Relaxed structures: LaSi2

In LaSi2, every La atom was replaced by Ca or Sr. Each began in the structure of LaSi2, and the atoms and the lattice relaxed within its symmetry.

SrSi2 (I41/amd), held on the lattice of LaSi2, relaxed in PBEsol (VASP):
{"group": "I4_1/amd", "origin": 2, "cell": {"a": 4.278, "c": 13.788}, "sites": [["Si", "8e", 0, 0.25, 0.7912], ["Sr", "4b", 0, 0.25, 0.375]]}

SrSi2 (I41/amd), held on the lattice of LaSi2, relaxed in PBE (Quantum ESPRESSO):
{"group": "I4_1/amd", "origin": 2, "cell": {"a": 4.343, "c": 13.854}, "sites": [["Si", "8e", 0, 0.25, 0.2912], ["Sr", "4a", 0, 0.25, 0.875]]}
